Relaxed structures: LiLaSb2

Biaxial strain was applied to LiLaSb2 in the (001) plane. Positive strain is tensile. Indices refer to the conventional cell of the ordered crystal (P4/nmm). The atoms and the rest of the lattice relaxed, so that the only stress is the imposed one.

LiLaSb2 (P4/nmm), -0.75% biaxial strain in the (001) plane, relaxed in PBEsol (VASP):
{"group": "P4/nmm", "origin": 2, "cell": {"a": 4.309, "c": 10.991}, "sites": [["La", "2c", 0.25, 0.25, 0.2636], ["Li", "2a", 0.25, 0.75, 0], ["Sb", "2b", 0.25, 0.75, 0.5], ["Sb", "2c", 0.25, 0.25, 0.8393]]}

LiLaSb2 (P4/nmm), -1.5% biaxial strain in the (001) plane, relaxed in PBEsol (VASP):
{"group": "P4/nmm", "origin": 2, "cell": {"a": 4.276, "c": 11.096}, "sites": [["La", "2c", 0.25, 0.25, 0.2647], ["Li", "2a", 0.25, 0.75, 0], ["Sb", "2b", 0.25, 0.75, 0.5], ["Sb", "2c", 0.25, 0.25, 0.8396]]}

LiLaSb2 (P4/nmm), -2.25% biaxial strain in the (001) plane, relaxed in PBEsol (VASP):
{"group": "P4/nmm", "origin": 2, "cell": {"a": 4.244, "c": 11.19}, "sites": [["La", "2c", 0.25, 0.25, 0.2658], ["Li", "2a", 0.25, 0.75, 0], ["Sb", "2b", 0.25, 0.75, 0.5], ["Sb", "2c", 0.25, 0.25, 0.8399]]}

LiLaSb2 (P4/nmm), -2.25% biaxial strain in the (001) plane, other dimensions held, relaxed in PBEsol (VASP):
{"group": "P4/nmm", "origin": 2, "cell": {"a": 4.244, "c": 10.865}, "sites": [["La", "2c", 0.25, 0.25, 0.2626], ["Li", "2a", 0.25, 0.75, 0], ["Sb", "2b", 0.25, 0.75, 0.5], ["Sb", "2c", 0.25, 0.25, 0.8408]]}
